Crystal record: HgGeF4 (Pmn21)

This crystal was derived from CdGeF4 (Pmn21; itself made from CdF2 by substitution) by replacing Cd by Hg.

How was it computed?
We optimised the atoms and lattice with plane-wave PBEsol in GPAW, keeping the symmetry. We then ran the hybrid HSE06@PBE (GPAW) on the result.

Computing times, on virtual CPUs of a shared server
Method | k-points | One run
PBEsol (GPAW) | 8×5×4 | 4.2 min on 2 CPUs
HSE06@PBE (GPAW) | 4×3×2 | 4.8 min on 2 CPUs
One run is the wall time to compute the 12-atom cell from scratch, at fixed geometry with those k-points, plus any analysis of its bands, orbitals and charges, which differs between methods.

A machine-learned potential finds that this structure, once disturbed, distorts and gains at least 27 meV per atom. The HSE06@PBE k-mesh misses a band edge, which was reached by a step of 0.25 eV along the PBEsol bands. Spin-orbit coupling is left out of the properties listed below, though the crystal holds Hg.

Where are the atoms?
The crystal is orthorhombic (Pmn21). Its primitive cell in POSCAR format:
HgGeF4
1.0
3.5714 0 0
0 6.0006 0
0 0 7.2668
F Ge Hg
8 2 2
Direct
0.5 0.1535 0.5617
0.5 0.5712 0.9495
0 0.4288 0.4495
0 0.8465 0.0617
0.5 0.1725 0.177
0.5 0.7319 0.366
0 0.2681 0.866
0 0.8275 0.677
0.5 0.5194 0.5771
0 0.4806 0.0771
0.5 0.9854 0.8687
0 0.0146 0.3687

Ge has 7 F at 2.00 to 2.72 Å.

What does the calculation predict?
Property | Method and value
Band gap (eV) | PBEsol gives 1.19, HSE06@PBE gives 2.37
Formation energy (eV/atom) | PBEsol gives −1.720
Volume per atom (Å³) | PBEsol gives 12.98
Harmonic-mean electron mass (m_e) | PBEsol gives 0.550

In PBEsol the gap is indirect; the valence edge is mainly F p and Ge s; the conduction edge is mainly Hg s and F p. In VASP, PBEsol gives a band gap of 1.08 eV. The machine-learned potential PET-MAD-S 1.6 has no result, as it relaxes the crystal to another structure.